Relaxed structures: K3NaS2O8

Hydrostatic pressure was applied to K3NaS2O8. The atoms and the lattice relaxed at each pressure.

K3NaS2O8 (P-3m1), relaxed in PBE (SIESTA):
{"group": "P-3m1", "cell": {"a": 5.72, "c": 7.454}, "sites": [["K", "1b", 0, 0, 0.5], ["K", "2d", "1/3", "2/3", 0.8207], ["Na", "1a", 0, 0, 0], ["O", "2d", "1/3", "2/3", 0.4677], ["O", "6i", 0.1893, 0.3785, 0.1957], ["S", "2d", "1/3", "2/3", 0.2675]]}

K3NaS2O8 (P-3m1), at 2.5 GPa, relaxed in PBEsol (VASP):
{"group": "P-3m1", "cell": {"a": 5.555, "c": 7.15}, "sites": [["K", "1b", 0, 0, 0.5], ["K", "2d", "1/3", "2/3", 0.832], ["Na", "1a", 0, 0, 0], ["O", "2d", "1/3", "2/3", 0.478], ["O", "6i", 0.1882, 0.3765, 0.1992], ["S", "2d", "1/3", "2/3", 0.2733]]}

K3NaS2O8 (P-3m1), at 2.5 GPa, relaxed in PBE (SIESTA):
{"group": "P-3m1", "cell": {"a": 5.612, "c": 7.286}, "sites": [["K", "1b", 0, 0, 0.5], ["K", "2d", "1/3", "2/3", 0.8288], ["Na", "1a", 0, 0, 0], ["O", "2d", "1/3", "2/3", 0.4765], ["O", "6i", 0.1871, 0.3742, 0.1984], ["S", "2d", "1/3", "2/3", 0.2724]]}

K3NaS2O8 (P-3m1), at 5 GPa, relaxed in PBEsol (VASP):
{"group": "P-3m1", "cell": {"a": 5.465, "c": 7.05}, "sites": [["K", "1b", 0, 0, 0.5], ["K", "2d", "1/3", "2/3", 0.8376], ["Na", "1a", 0, 0, 0], ["O", "2d", "1/3", "2/3", 0.4841], ["O", "6i", 0.1863, 0.3727, 0.2014], ["S", "2d", "1/3", "2/3", 0.277]]}

K3NaS2O8 (P-3m1), at 5 GPa, relaxed in PBE (SIESTA):
{"group": "P-3m1", "cell": {"a": 5.529, "c": 7.169}, "sites": [["K", "1b", 0, 0, 0.5], ["K", "2d", "1/3", "2/3", 0.835], ["Na", "1a", 0, 0, 0], ["O", "2d", "1/3", "2/3", 0.4832], ["O", "6i", 0.1855, 0.3709, 0.2007], ["S", "2d", "1/3", "2/3", 0.2764]]}

K3NaS2O8 (P-3m1), at 7.5 GPa, relaxed in PBEsol (VASP):
{"group": "P-3m1", "cell": {"a": 5.392, "c": 6.973}, "sites": [["K", "1b", 0, 0, 0.5], ["K", "2d", "1/3", "2/3", 0.8422], ["Na", "1a", 0, 0, 0], ["O", "2d", "1/3", "2/3", 0.4889], ["O", "6i", 0.1848, 0.3695, 0.2031], ["S", "2d", "1/3", "2/3", 0.2799]]}

K3NaS2O8 (P-3m1), at 7.5 GPa, relaxed in PBE (SIESTA):
{"group": "P-3m1", "cell": {"a": 5.458, "c": 7.083}, "sites": [["K", "1b", 0, 0, 0.5], ["K", "2d", "1/3", "2/3", 0.8397], ["Na", "1a", 0, 0, 0], ["O", "2d", "1/3", "2/3", 0.4882], ["O", "6i", 0.184, 0.3681, 0.2023], ["S", "2d", "1/3", "2/3", 0.2793]]}

K3NaS2O8 (P-3m1), at 10 GPa, relaxed in PBEsol (VASP):
{"group": "P-3m1", "cell": {"a": 5.329, "c": 6.912}, "sites": [["K", "1b", 0, 0, 0.5], ["K", "2d", "1/3", "2/3", 0.846], ["Na", "1a", 0, 0, 0], ["O", "2d", "1/3", "2/3", 0.493], ["O", "6i", 0.1834, 0.3669, 0.2047], ["S", "2d", "1/3", "2/3", 0.2824]]}

K3NaS2O8 (P-3m1), at 10 GPa, relaxed in PBE (SIESTA):
{"group": "P-3m1", "cell": {"a": 5.398, "c": 7.013}, "sites": [["K", "1b", 0, 0, 0.5], ["K", "2d", "1/3", "2/3", 0.8438], ["Na", "1a", 0, 0, 0], ["O", "2d", "1/3", "2/3", 0.4925], ["O", "6i", 0.1828, 0.3657, 0.2038], ["S", "2d", "1/3", "2/3", 0.2819]]}
